Relaxed structures: Nb3VC2N2

In Nb3VC2N2, every V atom was replaced by Ti, Mo or W. Each began in the structure of Nb3VC2N2, and the atoms and the lattice relaxed within its symmetry.

Nb3VC2N2 (Pmm2), relaxed in PBEsol:
{"group": "Pmm2", "cell": {"a": 3.071, "b": 4.335, "c": 6.208}, "sites": [["C", "1a", 0, 0, 0.4979], ["C", "1d", 0.5, 0.5, 0.737], ["N", "1a", 0, 0, 0.9985], ["N", "1d", 0.5, 0.5, 0.2564], ["Nb", "1b", 0, 0.5, 0.9902], ["Nb", "1c", 0.5, 0, 0.2608], ["Nb", "1c", 0.5, 0, 0.7381], ["V", "1b", 0, 0.5, 0.5211]]}

Nb3TiC2N2 (Pmm2), relaxed in PBEsol:
{"group": "Pmm2", "cell": {"a": 3.084, "b": 4.371, "c": 6.24}, "sites": [["C", "1a", 0, 0, 0.4992], ["C", "1d", 0.5, 0.5, 0.743], ["N", "1a", 0, 0, 0.0008], ["N", "1d", 0.5, 0.5, 0.2571], ["Nb", "1b", 0, 0.5, 0.9933], ["Nb", "1c", 0.5, 0, 0.2611], ["Nb", "1c", 0.5, 0, 0.7398], ["Ti", "1b", 0, 0.5, 0.5057]]}

Nb3MoC2N2 (Pmm2), relaxed in PBEsol:
{"group": "Pmm2", "cell": {"a": 3.121, "b": 4.363, "c": 6.262}, "sites": [["C", "1a", 0, 0, 0.4945], ["C", "1d", 0.5, 0.5, 0.749], ["Mo", "1b", 0, 0.5, 0.5292], ["N", "1a", 0, 0, 0.9946], ["N", "1d", 0.5, 0.5, 0.2465], ["Nb", "1b", 0, 0.5, 0.993], ["Nb", "1c", 0.5, 0, 0.257], ["Nb", "1c", 0.5, 0, 0.7362]]}

Nb3WC2N2 (Pmm2), unstable to distortion according to a learned potential, relaxed in PBEsol:
{"group": "Pmm2", "cell": {"a": 3.115, "b": 4.37, "c": 6.244}, "sites": [["C", "1a", 0, 0, 0.4956], ["C", "1d", 0.5, 0.5, 0.7481], ["N", "1a", 0, 0, 0.9945], ["N", "1d", 0.5, 0.5, 0.2558], ["Nb", "1b", 0, 0.5, 0.9929], ["Nb", "1c", 0.5, 0, 0.2537], ["Nb", "1c", 0.5, 0, 0.738], ["W", "1b", 0, 0.5, 0.5215]]}

Nb3TiC2N2 (Pmm2), held on the lattice of Nb3VC2N2, relaxed in r2SCAN:
{"group": "Pmm2", "cell": {"a": 3.095, "b": 4.358, "c": 6.27}, "sites": [["C", "1a", 0, 0, 0.4989], ["C", "1d", 0.5, 0.5, 0.7429], ["N", "1a", 0, 0, 0.0017], ["N", "1d", 0.5, 0.5, 0.2564], ["Nb", "1b", 0, 0.5, 0.9913], ["Nb", "1c", 0.5, 0, 0.2632], ["Nb", "1c", 0.5, 0, 0.7384], ["Ti", "1b", 0, 0.5, 0.5073]]}

Nb3TiC2N2 (Pmm2), held on the lattice of Nb3VC2N2, relaxed in PBEsol:
{"group": "Pmm2", "cell": {"a": 3.071, "b": 4.335, "c": 6.208}, "sites": [["C", "1a", 0, 0, 0.4992], ["C", "1d", 0.5, 0.5, 0.7427], ["N", "1a", 0, 0, 0.0007], ["N", "1d", 0.5, 0.5, 0.2575], ["Nb", "1b", 0, 0.5, 0.9938], ["Nb", "1c", 0.5, 0, 0.2607], ["Nb", "1c", 0.5, 0, 0.7402], ["Ti", "1b", 0, 0.5, 0.5052]]}
